Relaxed structures: YZnSiN3

In YZnSiN3, a fraction x of the Y atoms was replaced by In. Every composition used one cell of 12 atoms with 2 of these sites, and the atoms and the lattice relaxed.

YZnSiN3 (Cc), relaxed in PBEsol (Quantum ESPRESSO):
{"group": "Cc", "cell": {"a": 10.06, "b": 5.755, "c": 5.068, "beta": 90.7}, "sites": [["N", "4a", 0.0162, 0.299, 0.4363], ["N", "4a", 0.1845, 0.1071, 0.8278], ["N", "4a", 0.301, 0.3376, 0.3837], ["Si", "4a", 0.1732, 0.1646, 0.4864], ["Y", "4a", 0.001, 0.3054, 0.9646], ["Zn", "4a", 0.324, 0.3313, 0.9892]]}

YZnSiN3 (Cc), relaxed in revPBE (SIESTA):
{"group": "Cc", "cell": {"a": 10.262, "b": 5.857, "c": 5.143, "beta": 90.49}, "sites": [["N", "4a", 0.0182, 0.3001, 0.4328], ["N", "4a", 0.182, 0.1076, 0.8274], ["N", "4a", 0.3026, 0.3314, 0.3879], ["Si", "4a", 0.1729, 0.163, 0.4859], ["Y", "4a", 0.0015, 0.3071, 0.9653], ["Zn", "4a", 0.3228, 0.3332, 0.9887]]}

YInZn2Si2N6 (P1), relaxed in PBEsol (Quantum ESPRESSO):
12
Lattice="4.9333 -2.8318 -0.011 4.9551 2.8699 -0.004 -0.0071 0.0062 5.1086" pbc="T T T"
Zn 1.715 -0.927 0.04
Si 8.211 -0.887 0.073
Y 4.928 -1.007 0.154
N 4.822 1.228 0.459
N 1.973 0.961 0.589
N 8.064 0.678 0.854
Zn 1.73 0.932 2.594
Si 8.163 0.942 2.59
In 4.928 1.067 2.628
N 4.742 -1.094 2.916
N 1.864 -0.996 3.147
N 8.164 -0.645 3.402

YInZn2Si2N6 (P1), relaxed in revPBE (SIESTA):
12
Lattice="5.0332 -2.8908 -0.0078 5.0503 2.9209 -0.0035 -0.0053 0.0038 5.1878" pbc="T T T"
Zn 1.751 -0.941 0.048
Si 8.371 -0.906 0.082
Y 5.018 -1.029 0.151
N 4.894 1.233 0.455
N 1.993 1.008 0.578
N 8.244 0.68 0.875
Zn 1.779 0.94 2.632
Si 8.331 0.944 2.636
In 5.026 1.083 2.675
N 4.828 -1.131 2.981
N 1.916 -1.031 3.189
N 8.33 -0.655 3.468

InZnSiN3 (Cc), relaxed in revPBE (SIESTA):
{"group": "Cc", "cell": {"a": 9.911, "b": 5.733, "c": 5.251, "beta": 90.05}, "sites": [["In", "4a", 0.498, 0.1768, 0.9884], ["N", "4a", 0.1906, 0.1791, 0.3843], ["N", "4a", 0.3267, 0.3802, 0.8286], ["N", "4a", 0.4823, 0.1985, 0.4064], ["Si", "4a", 0.3293, 0.3412, 0.4859], ["Zn", "4a", 0.1731, 0.162, 0.9944]]}
